Relaxed structures: In3AlP3Sb

In In3AlP3Sb, every Sb atom was replaced by As or Bi. Each began in the structure of In3AlP3Sb, and the atoms and the lattice relaxed within its symmetry.

In3AlP3Sb (R3m), relaxed in r2SCAN (our DFT code):
{"group": "R3m", "cell": {"a": 8.403, "c": 10.379}, "sites": [["Al", "3a", 0, 0, 0.4849], ["In", "9b", 0.1735, 0.347, 0.839], ["P", "9b", 0.1738, 0.3475, 0.0869], ["Sb", "3a", 0, 0, 0.7373]]}

In3AlP3Sb (R3m), relaxed in LDA (SIESTA):
{"group": "R3m", "cell": {"a": 8.32, "c": 10.263}, "sites": [["Al", "3a", 0, 0, 0.4848], ["In", "9b", 0.1736, 0.3471, 0.8389], ["P", "9b", 0.1733, 0.3466, 0.087], ["Sb", "3a", 0, 0, 0.7374]]}

In3AlP3As (R3m), relaxed in r2SCAN (our DFT code):
{"group": "R3m", "cell": {"a": 8.256, "c": 10.139}, "sites": [["Al", "3a", 0, 0, 0.4951], ["As", "3a", 0, 0, 0.738], ["In", "9b", 0.1689, 0.3378, 0.8352], ["P", "9b", 0.1741, 0.3481, 0.0871]]}

In3AlP3As (R3m), relaxed in PBEsol (our DFT code):
{"group": "R3m", "cell": {"a": 8.225, "c": 10.101}, "sites": [["Al", "3a", 0, 0, 0.4946], ["As", "3a", 0, 0, 0.7382], ["In", "9b", 0.1689, 0.3378, 0.8353], ["P", "9b", 0.1737, 0.3474, 0.0871]]}

In3AlP3Bi (R3m), relaxed in r2SCAN (our DFT code):
{"group": "R3m", "cell": {"a": 8.454, "c": 10.478}, "sites": [["Al", "3a", 0, 0, 0.4806], ["Bi", "3a", 0, 0, 0.7353], ["In", "9b", 0.1747, 0.3494, 0.8408], ["P", "9b", 0.1737, 0.3473, 0.0872]]}

In3AlP3Bi (R3m), relaxed in PBEsol (our DFT code):
{"group": "R3m", "cell": {"a": 8.417, "c": 10.439}, "sites": [["Al", "3a", 0, 0, 0.4792], ["Bi", "3a", 0, 0, 0.7345], ["In", "9b", 0.1746, 0.3492, 0.8414], ["P", "9b", 0.1731, 0.3462, 0.0874]]}

In3AlP3Bi (R3m), relaxed in LDA (SIESTA):
{"group": "R3m", "cell": {"a": 8.374, "c": 10.363}, "sites": [["Al", "3a", 0, 0, 0.48], ["Bi", "3a", 0, 0, 0.7353], ["In", "9b", 0.1749, 0.3497, 0.8408], ["P", "9b", 0.1731, 0.3462, 0.0874]]}

In3AlP3As (R3m), held on the lattice of In3AlP3Sb, relaxed in r2SCAN (our DFT code):
{"group": "R3m", "cell": {"a": 8.403, "c": 10.379}, "sites": [["Al", "3a", 0, 0, 0.4952], ["As", "3a", 0, 0, 0.7381], ["In", "9b", 0.1688, 0.3375, 0.8354], ["P", "9b", 0.1739, 0.3479, 0.0868]]}

In3AlP3As (R3m), held on the lattice of In3AlP3Sb, relaxed in PBEsol (our DFT code):
{"group": "R3m", "cell": {"a": 8.366, "c": 10.332}, "sites": [["Al", "3a", 0, 0, 0.4949], ["As", "3a", 0, 0, 0.7383], ["In", "9b", 0.1688, 0.3377, 0.8356], ["P", "9b", 0.1736, 0.3472, 0.0867]]}
